Relaxed structures: Ba2ZrTiO6

A uniaxial stress strained Ba2ZrTiO6 along [110]. Positive strain is tensile. The atoms and the rest of the lattice relaxed, so that the only stress is the imposed one.

Ba2ZrTiO6 (P4/mmm), unstable to distortion according to a learned potential, relaxed in revTPSS (VASP):
{"group": "P4/mmm", "cell": {"a": 4.124, "c": 8.187}, "sites": [["Ba", "2h", 0.5, 0.5, 0.2603], ["O", "2e", 0, 0.5, 0.5], ["O", "2f", 0, 0.5, 0], ["O", "2g", 0, 0, 0.2611], ["Ti", "1b", 0, 0, 0.5], ["Zr", "1a", 0, 0, 0]]}

Ba2ZrTiO6 (P4/mmm), -1.5% uniaxial strain along [110], relaxed in r2SCAN (VASP):
{"group": "Cmmm", "cell": {"a": 5.739, "b": 5.849, "c": 8.198}, "sites": [["Ba", "4l", 0, 0.5, 0.2395], ["O", "4e", 0.25, 0.25, 0], ["O", "4f", 0.25, 0.25, 0.5], ["O", "4k", 0, 0, 0.2381], ["Ti", "2a", 0, 0, 0], ["Zr", "2d", 0, 0, 0.5]]}

Ba2ZrTiO6 (P4/mmm), -1.5% uniaxial strain along [110], relaxed in revTPSS (VASP):
{"group": "Cmmm", "cell": {"a": 5.744, "b": 5.857, "c": 8.212}, "sites": [["Ba", "4l", 0, 0.5, 0.2398], ["O", "4e", 0.25, 0.25, 0], ["O", "4f", 0.25, 0.25, 0.5], ["O", "4k", 0, 0, 0.2389], ["Ti", "2a", 0, 0, 0], ["Zr", "2d", 0, 0, 0.5]]}

Ba2ZrTiO6 (P4/mmm), +1.5% uniaxial strain along [110], relaxed in r2SCAN (VASP):
{"group": "Cmmm", "cell": {"a": 5.805, "b": 5.914, "c": 8.143}, "sites": [["Ba", "4l", 0, 0.5, 0.2607], ["O", "4e", 0.25, 0.25, 0], ["O", "4f", 0.25, 0.25, 0.5], ["O", "4k", 0, 0, 0.2619], ["Ti", "2d", 0, 0, 0.5], ["Zr", "2a", 0, 0, 0]]}

Ba2ZrTiO6 (P4/mmm), +1.5% uniaxial strain along [110], relaxed in revTPSS (VASP):
{"group": "Cmmm", "cell": {"a": 5.809, "b": 5.919, "c": 8.163}, "sites": [["Ba", "4l", 0, 0.5, 0.2603], ["O", "4e", 0.25, 0.25, 0], ["O", "4f", 0.25, 0.25, 0.5], ["O", "4k", 0, 0, 0.2611], ["Ti", "2d", 0, 0, 0.5], ["Zr", "2a", 0, 0, 0]]}

Ba2ZrTiO6 (P4/mmm), +3% uniaxial strain along [110], relaxed in r2SCAN (VASP):
{"group": "Cmmm", "cell": {"a": 5.787, "b": 6.001, "c": 8.118}, "sites": [["Ba", "4l", 0, 0.5, 0.2607], ["O", "4e", 0.25, 0.25, 0], ["O", "4f", 0.25, 0.25, 0.5], ["O", "4k", 0, 0, 0.2619], ["Ti", "2d", 0, 0, 0.5], ["Zr", "2a", 0, 0, 0]]}

Ba2ZrTiO6 (P4/mmm), +3% uniaxial strain along [110], relaxed in PBEsol (VASP):
{"group": "Cmmm", "cell": {"a": 5.746, "b": 5.966, "c": 8.073}, "sites": [["Ba", "4l", 0, 0.5, 0.2609], ["O", "4e", 0.25, 0.25, 0], ["O", "4f", 0.25, 0.25, 0.5], ["O", "4k", 0, 0, 0.2617], ["Ti", "2d", 0, 0, 0.5], ["Zr", "2a", 0, 0, 0]]}

Ba2ZrTiO6 (P4/mmm), +3% uniaxial strain along [110], relaxed in revTPSS (VASP):
{"group": "Cmmm", "cell": {"a": 5.787, "b": 6.007, "c": 8.14}, "sites": [["Ba", "4l", 0, 0.5, 0.2604], ["O", "4e", 0.25, 0.25, 0], ["O", "4f", 0.25, 0.25, 0.5], ["O", "4k", 0, 0, 0.2611], ["Ti", "2d", 0, 0, 0.5], ["Zr", "2a", 0, 0, 0]]}

Ba2ZrTiO6 (P4/mmm), +3% uniaxial strain along [110], other dimensions held, relaxed in r2SCAN (VASP):
{"group": "Cmmm", "cell": {"a": 5.827, "b": 6.001, "c": 8.17}, "sites": [["Ba", "4l", 0, 0.5, 0.2611], ["O", "4e", 0.25, 0.25, 0], ["O", "4f", 0.25, 0.25, 0.5], ["O", "4k", 0, 0, 0.2621], ["Ti", "2d", 0, 0, 0.5], ["Zr", "2a", 0, 0, 0]]}

Ba2ZrTiO6 (P4/mmm), +3% uniaxial strain along [110], other dimensions held, relaxed in PBEsol (VASP):
{"group": "Cmmm", "cell": {"a": 5.792, "b": 5.966, "c": 8.121}, "sites": [["Ba", "4l", 0, 0.5, 0.2613], ["O", "4e", 0.25, 0.25, 0], ["O", "4f", 0.25, 0.25, 0.5], ["O", "4k", 0, 0, 0.2619], ["Ti", "2d", 0, 0, 0.5], ["Zr", "2a", 0, 0, 0]]}

Ba2ZrTiO6 (P4/mmm), +3% uniaxial strain along [110], other dimensions held, relaxed in revTPSS (VASP):
{"group": "Cmmm", "cell": {"a": 5.832, "b": 6.007, "c": 8.187}, "sites": [["Ba", "4l", 0, 0.5, 0.2607], ["O", "4e", 0.25, 0.25, 0], ["O", "4f", 0.25, 0.25, 0.5], ["O", "4k", 0, 0, 0.2613], ["Ti", "2d", 0, 0, 0.5], ["Zr", "2a", 0, 0, 0]]}
